Relaxed structures: Ni6Au2Cu2In5

In Ni6Au2Cu2In5, one Ni atom in 18 (site 2 of 6) was replaced by Fe, Co or Pt. All runs used one cell of 45 atoms, in which the atoms and the lattice relaxed.

Ni6Au2Cu2In5 (P3m1), relaxed in r2SCAN:
{"group": "P3m1", "cell": {"a": 4.21, "c": 15.701}, "sites": [["Au", "1b", "1/3", "2/3", 0.3242], ["Au", "1b", "1/3", "2/3", 0.6677], ["Cu", "1a", 0, 0, 0.1124], ["Cu", "1b", "1/3", "2/3", 0.0196], ["In", "1a", 0, 0, 0.4415], ["In", "1a", 0, 0, 0.7843], ["In", "1c", "2/3", "1/3", 0.2071], ["In", "1c", "2/3", "1/3", 0.552], ["In", "1c", "2/3", "1/3", 0.8922], ["Ni", "1a", 0, 0, 0.2729], ["Ni", "1a", 0, 0, 0.6133], ["Ni", "1a", 0, 0, 0.9632], ["Ni", "1c", "2/3", "1/3", 0.0488], ["Ni", "1c", "2/3", "1/3", 0.378], ["Ni", "1c", "2/3", "1/3", 0.7228]]}

Ni6Au2Cu2In5 (P3m1), relaxed in PBEsol:
{"group": "P3m1", "cell": {"a": 4.186, "c": 15.633}, "sites": [["Au", "1c", "2/3", "1/3", 0.3323], ["Au", "1c", "2/3", "1/3", 0.6756], ["Cu", "1a", 0, 0, 0.8873], ["Cu", "1c", "2/3", "1/3", 0.9802], ["In", "1a", 0, 0, 0.2156], ["In", "1a", 0, 0, 0.5582], ["In", "1b", "1/3", "2/3", 0.1083], ["In", "1b", "1/3", "2/3", 0.4482], ["In", "1b", "1/3", "2/3", 0.7931], ["Ni", "1a", 0, 0, 0.0368], ["Ni", "1a", 0, 0, 0.3863], ["Ni", "1a", 0, 0, 0.7265], ["Ni", "1b", "1/3", "2/3", 0.2778], ["Ni", "1b", "1/3", "2/3", 0.6224], ["Ni", "1b", "1/3", "2/3", 0.9515]]}

Fe substituting for Ni (site 2 of 6) in Ni6Au2Cu2In5 (P3m1), 1 in 18, spin-polarized, relaxed in r2SCAN:
{"group": "P31m", "cell": {"a": 7.303, "c": 15.738}, "sites": [["Au", "3c", 0, 0.6656, 0.667], ["Au", "3c", 0, 0.6674, 0.325], ["Cu", "3c", 0, 0.3376, 0.1134], ["Cu", "3c", 0, 0.661, 0.0198], ["Fe", "1a", 0, 0, 0.045], ["In", "1a", 0, 0, 0.2106], ["In", "1a", 0, 0, 0.551], ["In", "1a", 0, 0, 0.8849], ["In", "2b", "1/3", "2/3", 0.2077], ["In", "2b", "1/3", "2/3", 0.5524], ["In", "2b", "1/3", "2/3", 0.8928], ["In", "3c", 0, 0.3345, 0.4417], ["In", "3c", 0, 0.3352, 0.7833], ["Ni", "1a", 0, 0, 0.3797], ["Ni", "1a", 0, 0, 0.7195], ["Ni", "2b", "1/3", "2/3", 0.0492], ["Ni", "2b", "1/3", "2/3", 0.3781], ["Ni", "2b", "1/3", "2/3", 0.7231], ["Ni", "3c", 0, 0.3258, 0.9641], ["Ni", "3c", 0, 0.3324, 0.6129], ["Ni", "3c", 0, 0.3346, 0.2735]]}

Fe substituting for Ni (site 2 of 6) in Ni6Au2Cu2In5 (P3m1), 1 in 18, spin-polarized, relaxed in PBEsol:
{"group": "P31m", "cell": {"a": 7.256, "c": 15.667}, "sites": [["Au", "3c", 0, 0.6658, 0.6672], ["Au", "3c", 0, 0.6671, 0.325], ["Cu", "3c", 0, 0.3333, 0.1135], ["Cu", "3c", 0, 0.6624, 0.0205], ["Fe", "1a", 0, 0, 0.0454], ["In", "1a", 0, 0, 0.2089], ["In", "1a", 0, 0, 0.5509], ["In", "1a", 0, 0, 0.8861], ["In", "2b", "1/3", "2/3", 0.2073], ["In", "2b", "1/3", "2/3", 0.5521], ["In", "2b", "1/3", "2/3", 0.8925], ["In", "3c", 0, 0.3341, 0.4418], ["In", "3c", 0, 0.3348, 0.7836], ["Ni", "1a", 0, 0, 0.3786], ["Ni", "1a", 0, 0, 0.7197], ["Ni", "2b", "1/3", "2/3", 0.0489], ["Ni", "2b", "1/3", "2/3", 0.3777], ["Ni", "2b", "1/3", "2/3", 0.7224], ["Ni", "3c", 0, 0.3261, 0.9639], ["Ni", "3c", 0, 0.3325, 0.6133], ["Ni", "3c", 0, 0.3342, 0.274]]}

Co substituting for Ni (site 2 of 6) in Ni6Au2Cu2In5 (P3m1), 1 in 18, spin-polarized, relaxed in r2SCAN:
{"group": "P31m", "cell": {"a": 7.301, "c": 15.716}, "sites": [["Au", "3c", 0, 0.6658, 0.6673], ["Au", "3c", 0, 0.6667, 0.3246], ["Co", "1a", 0, 0, 0.0448], ["Cu", "3c", 0, 0.3388, 0.1134], ["Cu", "3c", 0, 0.6611, 0.02], ["In", "1a", 0, 0, 0.2079], ["In", "1a", 0, 0, 0.5511], ["In", "1a", 0, 0, 0.8867], ["In", "2b", "1/3", "2/3", 0.2081], ["In", "2b", "1/3", "2/3", 0.5523], ["In", "2b", "1/3", "2/3", 0.893], ["In", "3c", 0, 0.3337, 0.4416], ["In", "3c", 0, 0.3348, 0.7838], ["Ni", "1a", 0, 0, 0.3781], ["Ni", "1a", 0, 0, 0.7202], ["Ni", "2b", "1/3", "2/3", 0.0495], ["Ni", "2b", "1/3", "2/3", 0.3783], ["Ni", "2b", "1/3", "2/3", 0.7231], ["Ni", "3c", 0, 0.3268, 0.9641], ["Ni", "3c", 0, 0.3324, 0.613], ["Ni", "3c", 0, 0.3333, 0.2731]]}

Co substituting for Ni (site 2 of 6) in Ni6Au2Cu2In5 (P3m1), 1 in 18, spin-polarized, relaxed in PBEsol:
{"group": "P31m", "cell": {"a": 7.25, "c": 15.645}, "sites": [["Au", "3c", 0, 0.6665, 0.3245], ["Au", "3c", 0, 0.6666, 0.6676], ["Co", "1a", 0, 0, 0.0473], ["Cu", "3c", 0, 0.3314, 0.113], ["Cu", "3c", 0, 0.666, 0.0198], ["In", "1a", 0, 0, 0.2068], ["In", "1a", 0, 0, 0.5516], ["In", "1a", 0, 0, 0.89], ["In", "2b", "1/3", "2/3", 0.2071], ["In", "2b", "1/3", "2/3", 0.5518], ["In", "2b", "1/3", "2/3", 0.8923], ["In", "3c", 0, 0.3333, 0.4418], ["In", "3c", 0, 0.3343, 0.7842], ["Ni", "1a", 0, 0, 0.3774], ["Ni", "1a", 0, 0, 0.7219], ["Ni", "2b", "1/3", "2/3", 0.0489], ["Ni", "2b", "1/3", "2/3", 0.3778], ["Ni", "2b", "1/3", "2/3", 0.7222], ["Ni", "3c", 0, 0.33, 0.9636], ["Ni", "3c", 0, 0.3332, 0.6135], ["Ni", "3c", 0, 0.3333, 0.2737]]}

Pt substituting for Ni (site 2 of 6) in Ni6Au2Cu2In5 (P3m1), 1 in 18, relaxed in r2SCAN:
{"group": "P31m", "cell": {"a": 7.314, "c": 15.745}, "sites": [["Au", "3c", 0, 0.6663, 0.667], ["Au", "3c", 0, 0.6684, 0.3254], ["Cu", "3c", 0, 0.3421, 0.1132], ["Cu", "3c", 0, 0.6566, 0.0171], ["In", "1a", 0, 0, 0.2139], ["In", "1a", 0, 0, 0.5518], ["In", "1a", 0, 0, 0.8851], ["In", "2b", "1/3", "2/3", 0.2079], ["In", "2b", "1/3", "2/3", 0.5524], ["In", "2b", "1/3", "2/3", 0.8923], ["In", "3c", 0, 0.3349, 0.4421], ["In", "3c", 0, 0.3357, 0.7832], ["Ni", "1a", 0, 0, 0.3817], ["Ni", "1a", 0, 0, 0.7201], ["Ni", "2b", "1/3", "2/3", 0.0494], ["Ni", "2b", "1/3", "2/3", 0.3779], ["Ni", "2b", "1/3", "2/3", 0.7226], ["Ni", "3c", 0, 0.3322, 0.9623], ["Ni", "3c", 0, 0.3331, 0.6131], ["Ni", "3c", 0, 0.3363, 0.2742], ["Pt", "1a", 0, 0, 0.0495]]}

Pt substituting for Ni (site 2 of 6) in Ni6Au2Cu2In5 (P3m1), 1 in 18, relaxed in PBEsol:
{"group": "P31m", "cell": {"a": 7.272, "c": 15.68}, "sites": [["Au", "3c", 0, 0.6663, 0.6671], ["Au", "3c", 0, 0.6684, 0.3257], ["Cu", "3c", 0, 0.3414, 0.1135], ["Cu", "3c", 0, 0.6568, 0.017], ["In", "1a", 0, 0, 0.2138], ["In", "1a", 0, 0, 0.5516], ["In", "1a", 0, 0, 0.8847], ["In", "2b", "1/3", "2/3", 0.2077], ["In", "2b", "1/3", "2/3", 0.5522], ["In", "2b", "1/3", "2/3", 0.8919], ["In", "3c", 0, 0.3349, 0.4423], ["In", "3c", 0, 0.3357, 0.7833], ["Ni", "1a", 0, 0, 0.3815], ["Ni", "1a", 0, 0, 0.7196], ["Ni", "2b", "1/3", "2/3", 0.0491], ["Ni", "2b", "1/3", "2/3", 0.3776], ["Ni", "2b", "1/3", "2/3", 0.722], ["Ni", "3c", 0, 0.3315, 0.9624], ["Ni", "3c", 0, 0.3331, 0.6135], ["Ni", "3c", 0, 0.3364, 0.2748], ["Pt", "1a", 0, 0, 0.0492]]}
